Monoclinic BaAgN from first principles

BaAgN was built from BaCuN (C2/c) by replacing Cu by Ag.

We optimised the atoms and lattice with plane-wave r2SCAN in VASP, keeping the symmetry. We then ran the hybrid HSE06 (Quantum ESPRESSO) on the result. For comparison we relaxed it with PBEsol (VASP).

Computing times, on virtual CPUs of a shared Intel Xeon server
Method | k-points | One run
r2SCAN (VASP) | 4×4×2 | not given
r2SCAN (GPAW) | 4×4×2 | 20 min on 8 CPUs
PBEsol (VASP) | 4×4×2 | not given
HSE06 (Quantum ESPRESSO) | 2×2×1 | not given
HSE12s (VASP) | 2×2×1 | not given
One run is the wall time to compute the 18-atom cell from scratch, at fixed geometry with those k-points, plus any analysis of its bands, orbitals and charges, which differs between methods.

The crystal is monoclinic (C2/c). Its primitive cell in fractional coordinates:
a, b, c = 8.178, 8.178, 9.504 Å; α, β, γ = 103.38°, 103.38°, 41.72°
N 0 0 0.5
N 0 0 0
N 0.6588 0.665 0.3793
N 0.3412 0.335 0.6207
N 0.335 0.3412 0.1207
N 0.665 0.6588 0.8793
Ag 0 0.5 0.5
Ag 0.5 0 0
Ag 0.8053 0.3302 0.4262
Ag 0.1947 0.6698 0.5738
Ag 0.6698 0.1947 0.0738
Ag 0.3302 0.8053 0.9262
Ba 0.7455 0.2545 0.75
Ba 0.2545 0.7455 0.25
Ba 0.9293 0.4065 0.1252
Ba 0.0707 0.5935 0.8748
Ba 0.5935 0.0707 0.3748
Ba 0.4065 0.9293 0.6252

At 0 K, the machine-learned potential PET-OMat-S finds it unstable, with imaginary vibration at the zone centre (down to 53i cm⁻¹).

Property | Method and value
Band gap (eV) | r2SCAN gives 0.60, HSE06 gives 1.16, PBEsol gives 0.27
Formation energy (eV/atom) | r2SCAN gives −0.298, PBEsol gives −0.258
Volume per atom (Å³) | r2SCAN gives 22.77, PBEsol gives 21.96
Harmonic-mean electron mass (m_e) | r2SCAN gives 0.297

In r2SCAN the gap is direct; the valence edge is mainly N p and Ag d; the conduction edge is mainly Ag p and Ba d. In GPAW, r2SCAN gives a formation energy of −0.234 eV/atom. mBJ in the program VASP has no result, as it failed a test of convergence.